Relaxed structures: Y6SiSe3S2

In Y6SiSe3S2, a fraction x of the Y atoms was replaced by Sc. Every composition used one cell of 12 atoms with 6 of these sites, and the atoms and the lattice relaxed.

Y6SiSe3S2 (C2/m), relaxed in PBEsol (GPAW):
{"group": "C2/m", "cell": {"a": 6.853, "b": 11.864, "c": 6.975, "beta": 109.08}, "sites": [["S", "4g", 0, 0.3331, 0], ["Se", "2d", 0, 0.5, 0.5], ["Se", "4h", 0, 0.1667, 0.5], ["Si", "2a", 0, 0, 0], ["Y", "4i", 0.2438, 0.5, 0.2313], ["Y", "8j", 0.2438, 0.1666, 0.2322]]}

Y5ScSiSe3S2 (Cm), relaxed in PBEsol (GPAW):
{"group": "Cm", "cell": {"a": 6.797, "b": 11.757, "c": 6.913, "beta": 108.99}, "sites": [["S", "4b", 0.4946, 0.1632, 0.9936], ["Sc", "2a", 0.2558, 0, 0.7785], ["Se", "2a", 0.491, 0, 0.5039], ["Se", "4b", 0.0069, 0.1618, 0.5051], ["Si", "2a", 0.0058, 0, 0.9969], ["Y", "2a", 0.244, 0.5, 0.23], ["Y", "4b", 0.2444, 0.1694, 0.2321], ["Y", "4b", 0.2558, 0.3335, 0.7646]]}

Y3Sc3SiSe3S2 (P1), relaxed in PBEsol (GPAW):
12
Lattice="3.3411 -5.7798 -0.0209 3.3406 5.7796 -0.0037 -2.2446 0.0097 6.4254" pbc="T T T"
Sc 1.108 -1.884 1.411
Y 4.442 -0.007 1.487
Y 1.11 1.903 1.504
Se 2.148 -3.73 3.214
Se 2.253 -0.058 3.237
Se 2.256 3.801 3.248
Y -0.001 0.039 4.897
Sc 3.319 -1.918 4.951
Sc 3.334 1.896 4.959
S 1.071 -1.962 6.373
Si 4.412 -0.03 6.361
S 1.144 2.021 6.389

YSc5SiSe3S2 (Cm), relaxed in PBEsol (GPAW):
{"group": "Cm", "cell": {"a": 6.546, "b": 11.338, "c": 6.661, "beta": 109.29}, "sites": [["S", "4b", 0.4945, 0.1707, 0.9936], ["Sc", "2a", 0.2575, 0, 0.7711], ["Sc", "4b", 0.2422, 0.1667, 0.2256], ["Sc", "4b", 0.2577, 0.3368, 0.7707], ["Se", "2a", 0.4901, 0, 0.5045], ["Se", "4b", 0.0072, 0.172, 0.5055], ["Si", "2a", 0.0061, 0, 0.9968], ["Y", "2a", 0.243, 0.5, 0.2365]]}
